Crystal record: HfZrNi4B4 (Cmmm)

This crystal was modelled from HfNi2B2 (I4/mmm) by replacing 50% of the Hf by Zr in an ordered pattern.

Our DFT code relaxed the cell in r2SCAN, with our DFT code's soft PAW datasets, plane waves to 500 eV, Gaussian smearing of 0.1 eV. A copy was also relaxed with the hybrid HSE06 (our DFT code), PBEsol (our DFT code) and the machine-learned potential MACE-MPA-0.

Computing times, on virtual CPUs of a shared Intel Xeon server
Method | k-points | One run
r2SCAN (our DFT code) | 6×7×7 | 3.4 min on 2 CPUs
PBEsol (our DFT code) | 6×7×7 | 2 min on 1 CPU
OFR2 (VASP) | 6×7×7 | not given
r2SCAN (our DFT code, second run) | 6×7×7 | 2.2 min on 1 CPU
HSE12s (our DFT code) | 6×7×7 | 2.8 min on 6 CPUs
HSE06 (our DFT code) | 6×7×7 | 3.2 min on 6 CPUs
MACE-MPA-0 | n/a | under 1 s on 1 CPU
PBEsol+DMFT (w2dynamics) | 8×8×8 | not given
One run is the wall time to compute the 10-atom cell from scratch, at fixed geometry with those k-points, plus any analysis of its bands, orbitals and charges, which differs between methods. DMFT's k-points and times are for primitive cells, which can have fewer atoms, and one run covers its bands and all the iterations of its loop.

The properties listed below are for a state with no moment on Ni. HSE06 tends to make a metal's bands too wide and its moments too large, so a GGA is often nearer to measurement. The density of states is a broadened average over interpolated bands, and can be 20% or more from the value at the Fermi level itself. The k-mesh alone can make changes of about 3% in the density of states, so its trend here is hardly resolved.

Orthorhombic, Cmmm (No. 65), with a = 4.834 Å, b = 8.721 Å, c = 4.835 Å
B 4i (0, 0.398, 0), 4j (0, 0.101, 1/2)
Ni 8m (1/4, 1/4, 0.251)
Zr 2a (0, 0, 0)
Hf 2c (0, 1/2, 1/2)

Property | r2SCAN | HSE06 | PBEsol | MACE-MPA-0
Formation energy (eV/atom) | −0.671 | −0.622 | −0.705 | −0.659
Volume per atom (Å³) | 10.19 | 10.15 | 10.06 | 10.37
Bulk modulus (GPa) | n/a | n/a | 254 | 208
Density of states within 0.4 eV of E_F (states/eV per atom) | 0.52 | 0.36 | 0.55 | n/a
Shear modulus (GPa) | n/a | n/a | 159 | 132
Debye temperature from elasticity (K) | n/a | n/a | 641 | 587

It has no band gap in r2SCAN. It has none in HSE12s or HSE06 either. Dynamical mean-field theory (PBEsol+DMFT in w2dynamics; U = 8.5 eV and J = 0.93 eV on Ni d) describes the paramagnet at 600 K. Such results depend on U and J. The paramagnet is a Fermi liquid. It has a mass enhancement of 1.2 and no large unscreened d moment.

At 0 K, r2SCAN finds no imaginary vibration at the zone centre.